Relaxed structures: Pd8AuSn2

Films of Pd8AuSn2 were cut with (001), (100) or (110) faces. Each has the bulk's composition, and bare surfaces. Indices refer to the conventional cell of the ordered crystal (C2/m). The in-plane lattice was held at the bulk's, and all atoms relaxed.

Pd8AuSn2 (C2/m), relaxed in PBEsol:
{"group": "C2/m", "cell": {"a": 14.083, "b": 4.061, "c": 6.406, "beta": 109.14}, "sites": [["Au", "2a", 0, 0, 0], ["Pd", "4i", 0.038, 0.5, 0.7287], ["Pd", "4i", 0.095, 0, 0.4578], ["Pd", "4i", 0.1465, 0.5, 0.2058], ["Pd", "4i", 0.1755, 0, 0.9136], ["Sn", "4i", 0.2162, 0.5, 0.6652]]}

Pd8AuSn2 (C2/m), relaxed in r2SCAN+rVV10:
{"group": "C2/m", "cell": {"a": 14.086, "b": 4.083, "c": 6.437, "beta": 109.35}, "sites": [["Au", "2a", 0, 0, 0], ["Pd", "4i", 0.0379, 0.5, 0.7285], ["Pd", "4i", 0.096, 0, 0.4581], ["Pd", "4i", 0.1474, 0.5, 0.2074], ["Pd", "4i", 0.1755, 0, 0.9138], ["Sn", "4i", 0.216, 0.5, 0.6655]]}

The (001) surface of Pd8AuSn2 (C2/m), 12.1 Å film, relaxed in r2SCAN:
22
Lattice="4.0982 -0.0009 0 -2.0475 7.0865 0 0 0 24.5981" pbc="T T F"
Pd 2.046 4.29 6.671
Sn 2.046 1.665 7.147
Pd -0.001 6.029 7.623
Pd -0.004 3.278 8.138
Pd -0.003 0.528 8.576
Au 2.045 4.969 9.309
Pd 2.044 2.241 9.76
Pd -0.005 6.587 10.516
Pd -0.005 3.796 10.937
Sn -0.006 1.132 11.227
Pd 2.044 5.35 12.069
Pd 2.044 2.39 12.529
Sn -0.005 6.609 13.371
Pd -0.006 3.944 13.661
Pd -0.006 1.154 14.082
Pd 2.043 5.499 14.838
Au 2.043 2.771 15.289
Pd 2.04 0.126 16.022
Pd -0.007 4.463 16.46
Pd -0.009 1.712 16.975
Sn 2.042 6.075 17.451
Pd 2.041 3.45 17.927

The (001) surface of Pd8AuSn2 (C2/m), 12.1 Å film, relaxed in PBEsol:
22
Lattice="4.0613 -0.001 0 -2.0293 7.0406 0 0 0 24.5981" pbc="T T F"
Pd 2.028 4.27 6.732
Sn 2.027 1.634 7.166
Pd -0.002 5.957 7.667
Pd -0.004 3.241 8.178
Pd -0.003 0.5 8.603
Au 2.026 4.913 9.343
Pd 2.026 2.204 9.78
Pd -0.005 6.517 10.512
Pd -0.005 3.757 10.948
Sn -0.006 1.101 11.242
Pd 2.025 5.295 12.073
Pd 2.025 2.394 12.525
Sn -0.005 6.589 13.356
Pd -0.006 3.934 13.65
Pd -0.006 1.174 14.087
Pd 2.025 5.486 14.818
Au 2.024 2.777 15.255
Pd 2.022 0.15 15.995
Pd -0.007 4.45 16.42
Pd -0.009 1.733 16.931
Sn 2.023 6.055 17.432
Pd 2.023 3.42 17.867

The (100) surface of Pd8AuSn2 (C2/m), 13.3 Å film, relaxed in r2SCAN:
22
Lattice="6.4681 0.0025 0 -0.0016 4.0982 0 0 0 25.3693" pbc="T T F"
Sn 0.95 0.002 6.607
Pd 5.615 2.053 6.959
Pd 3.547 0.003 7.419
Pd 1.635 2.052 8.143
Pd 6.043 0.004 8.847
Au 4.148 2.053 9.299
Pd 2.22 0.003 9.872
Pd 0.156 2.051 10.644
Pd 4.772 0.004 11.351
Pd 2.765 2.052 11.674
Sn 0.956 0.002 12.206
Sn 4.939 2.053 13.163
Pd 3.129 0.003 13.695
Pd 1.122 2.051 14.019
Pd 5.739 0.004 14.725
Pd 3.674 2.052 15.498
Au 1.747 0.003 16.07
Pd 6.32 2.054 16.522
Pd 4.259 0.004 17.226
Pd 2.348 2.052 17.95
Pd 0.28 0.002 18.41
Sn 4.944 2.053 18.762

The (100) surface of Pd8AuSn2 (C2/m), 13.3 Å film, relaxed in PBEsol:
22
Lattice="6.4059 0.0027 0 -0.0014 4.0613 0 0 0 25.3693" pbc="T T F"
Sn 0.924 0.002 6.612
Pd 5.527 2.035 7.001
Pd 3.509 0.004 7.461
Pd 1.602 2.033 8.168
Pd 5.973 0.005 8.861
Au 4.089 2.034 9.328
Pd 2.179 0.003 9.886
Pd 0.149 2.033 10.636
Pd 4.704 0.004 11.331
Pd 2.724 2.034 11.684
Sn 0.931 0.002 12.224
Sn 4.907 2.035 13.145
Pd 3.114 0.003 13.686
Pd 1.134 2.033 14.039
Pd 5.69 0.004 14.733
Pd 3.659 2.034 15.483
Au 1.749 0.003 16.042
Pd 6.271 2.035 16.508
Pd 4.236 0.004 17.202
Pd 2.329 2.034 17.908
Pd 0.311 0.002 18.368
Sn 4.914 2.035 18.758

The (110) surface of Pd8AuSn2 (C2/m), 7.8 Å film, relaxed in r2SCAN:
22
Lattice="6.4681 0.0007 0 -2.3478 6.9927 0 0 0 20.4771" pbc="T T F"
Pd 2.484 6.931 6.573
Sn 3.464 2.108 7.131
Pd 0.91 1.406 7.358
Pd -0.821 3.578 7.742
Pd 1.934 4.253 7.655
Au 4.267 5.799 8.24
Pd 0.43 6.582 8.331
Pd 5.16 1.059 8.989
Sn 0.9 2.719 9.654
Pd 3.53 3.197 9.71
Pd 2.285 5.539 10.209
Pd -0.503 4.839 10.268
Pd 0.6 0.189 10.767
Sn 3.23 0.667 10.823
Pd 5.438 2.328 11.488
Pd 1.352 3.797 12.146
Au 3.983 4.581 12.237
Pd 2.603 6.801 12.736
Pd -0.153 6.126 12.822
Pd 3.22 1.981 13.119
Sn 0.665 1.278 13.346
Pd -0.703 3.447 13.904

The (110) surface of Pd8AuSn2 (C2/m), 7.8 Å film, relaxed in PBEsol:
22
Lattice="6.4059 0.0082 0 -2.3171 6.951 0 0 0 20.4771" pbc="T T F"
Pd 2.446 6.89 6.619
Sn 3.397 2.115 7.152
Pd 0.86 1.371 7.351
Pd 1.888 4.262 7.698
Pd -0.819 3.55 7.761
Au 4.217 5.761 8.266
Pd 0.406 6.558 8.363
Pd 5.096 1.062 9
Sn 0.91 2.66 9.644
Pd 3.52 3.229 9.714
Pd 2.252 5.532 10.225
Pd -0.475 4.791 10.252
Pd 0.574 0.143 10.763
Sn 3.183 0.712 10.833
Pd 5.404 2.319 11.477
Pd 1.37 3.765 12.114
Au 3.966 4.571 12.211
Pd 2.596 6.773 12.716
Pd -0.112 6.061 12.779
Pd 3.234 2.001 13.126
Sn 0.697 1.258 13.325
Pd -0.669 3.433 13.858

The (110) surface of Pd8AuSn2 (C2/m), 7.8 Å film, relaxed in r2SCAN+rVV10:
22
Lattice="6.4355 0.0013 0 -2.3353 6.9555 0 0 0 20.4771" pbc="T T F"
Pd 2.474 6.896 6.582
Sn 3.444 2.108 7.131
Pd 0.898 1.394 7.351
Pd -0.814 3.564 7.742
Pd 1.917 4.242 7.665
Au 4.242 5.768 8.254
Pd 0.425 6.553 8.342
Pd 5.132 1.059 8.991
Sn 0.902 2.689 9.65
Pd 3.518 3.194 9.708
Pd 2.267 5.518 10.213
Pd -0.494 4.806 10.264
Pd 0.591 0.175 10.769
Sn 3.207 0.679 10.827
Pd 5.413 2.311 11.486
Pd 1.349 3.771 12.135
Au 3.967 4.557 12.223
Pd 2.588 6.76 12.735
Pd -0.143 6.082 12.812
Pd 3.212 1.975 13.126
Sn 0.666 1.261 13.346
Pd -0.7 3.428 13.895
